Relaxed structures: GdCo5

A uniaxial stress strained GdCo5 along [0001]. Positive strain is tensile. The atoms and the rest of the lattice relaxed, so that the only stress is the imposed one.

GdCo5 (P6/mmm), spin-polarized, relaxed in PBE (VASP):
{"group": "P6/mmm", "cell": {"a": 4.93, "c": 3.954}, "sites": [["Co", "2c", "1/3", "2/3", 0], ["Co", "3g", 0, 0.5, 0.5], ["Gd", "1a", 0, 0, 0]]}

GdCo5 (P6/mmm), -1.5% uniaxial strain along [0001], spin-polarized, relaxed in PBE (VASP):
{"group": "P6/mmm", "cell": {"a": 4.959, "c": 3.895}, "sites": [["Co", "2c", "1/3", "2/3", 0], ["Co", "3g", 0, 0.5, 0.5], ["Gd", "1a", 0, 0, 0]]}

GdCo5 (P6/mmm), -3% uniaxial strain along [0001], spin-polarized, relaxed in PBE (VASP):
{"group": "P6/mmm", "cell": {"a": 4.993, "c": 3.835}, "sites": [["Co", "2c", "1/3", "2/3", 0], ["Co", "3g", 0, 0.5, 0.5], ["Gd", "1a", 0, 0, 0]]}

GdCo5 (P6/mmm), -4.5% uniaxial strain along [0001], spin-polarized, relaxed in PBE (VASP):
{"group": "P6/mmm", "cell": {"a": 5.033, "c": 3.776}, "sites": [["Co", "2c", "1/3", "2/3", 0], ["Co", "3g", 0, 0.5, 0.5], ["Gd", "1a", 0, 0, 0]]}

GdCo5 (P6/mmm), -4.5% uniaxial strain along [0001], other dimensions held, spin-polarized, relaxed in PBE (VASP):
{"group": "P6/mmm", "cell": {"a": 4.93, "c": 3.776}, "sites": [["Co", "2c", "1/3", "2/3", 0], ["Co", "3g", 0, 0.5, 0.5], ["Gd", "1a", 0, 0, 0]]}
